Relaxed structures: C4HN5

In C4HN5, every N atom was replaced by P or As. Each began in the structure of C4HN5, and the atoms and the lattice relaxed within its symmetry.

C4HP5 (P21/c), relaxed in rVV10:
{"group": "P2_1/c", "cell": {"a": 7.995, "b": 9.722, "c": 9.388, "beta": 91.14}, "sites": [["C", "4e", 0.0289, 0.1227, 0.2102], ["C", "4e", 0.117, 0.6783, 0.243], ["C", "4e", 0.1643, 0.0708, 0.2983], ["C", "4e", 0.1791, 0.0788, 0.4453], ["H", "4e", 0.3125, 0.5508, 0.4282], ["P", "4e", 0.0408, 0.1123, 0.0114], ["P", "4e", 0.233, 0.0829, 0.6086], ["P", "4e", 0.3027, 0.7328, 0.2038], ["P", "4e", 0.3174, 0.0745, 0.0091], ["P", "4e", 0.3444, 0.5157, 0.7264]]}

C4HAs5 (P21/c), relaxed in rVV10:
{"group": "P2_1/c", "cell": {"a": 7.107, "b": 10.292, "c": 9.277, "beta": 92.34}, "sites": [["As", "4e", 0.0005, 0.1576, 0.9868], ["As", "4e", 0.2232, 0.1248, 0.632], ["As", "4e", 0.3141, 0.004, 0.2458], ["As", "4e", 0.3469, 0.153, 0.0324], ["As", "4e", 0.391, 0.5973, 0.112], ["C", "4e", 0.0559, 0.6454, 0.2981], ["C", "4e", 0.0858, 0.1553, 0.4506], ["C", "4e", 0.0878, 0.1094, 0.3131], ["C", "4e", 0.2446, 0.6511, 0.2796], ["H", "4e", 0.3328, 0.6864, 0.3708]]}
